Trigonal Sn3SiGe2C2 from first principles

Sn3SiGe2C2 was modelled from Sn3SiGe4 (P3m1; itself made from Ge by substitution) by replacing 50% of the Ge by C in an ordered pattern.

VASP relaxed the cell in PBEsol, with PBE PAW potentials (C, Si, Ge_d, Sn_d), a 520 eV cutoff, Gaussian smearing of 0.1 eV. A copy was also relaxed with the machine-learned potential PET-OMat-S.

Computing times, on virtual CPUs of a shared server
Method | k-points | One run
PBEsol (VASP) | 11×11×3 | 4.6 min on 1 CPU
SCAN (VASP) | 11×11×3 | 10 min on 1 CPU
PET-OMat-S | n/a | under 1 s on 1 CPU
One run is the wall time to compute the 8-atom cell from scratch, at fixed geometry with those k-points, plus any analysis of its bands, orbitals and charges, which differs between methods.

An atom moved by 1.0 Å as the cell relaxed, so its bonds may not be those that it was built with. The cell's proportions changed by 37% as it relaxed. A machine-learned potential finds that this structure, once disturbed, distorts and gains at least 6 meV per atom. The density of states is a broadened average over interpolated bands, and can be 20% or more from the value at the Fermi level itself. The formation energy's elemental references include diamond-cubic C.

{"space_group": "P3m1 (No. 156)", "abc_angstrom": [3.407, 3.407, 15.477], "angles": [90, 90, 120], "sites": [["Si", "1b", 0.3333, 0.6667, 0.1626], ["C", "1a", 0, 0, 0.357], ["C", "1a", 0, 0, 0.959], ["Ge", "1a", 0, 0, 0.0821], ["Ge", "1b", 0.3333, 0.6667, 0.3208], ["Sn", "1a", 0, 0, 0.5057], ["Sn", "1c", 0.6667, 0.3333, 0.7121], ["Sn", "1c", 0.6667, 0.3333, 0.9007]]}

Property | Method and value
Formation energy (eV/atom) | PBEsol gives 0.488, PET-OMat-S gives 0.502
Volume per atom (Å³) | PBEsol gives 19.45, PET-OMat-S gives 20.56
Density of states within 0.4 eV of E_F (states/eV per atom) | PBEsol gives 0.21

It has no band gap in PBEsol.

At 0 K, PET-OMat-S finds almost no stiffness against one strain. In PBEsol it is unstable against its elements.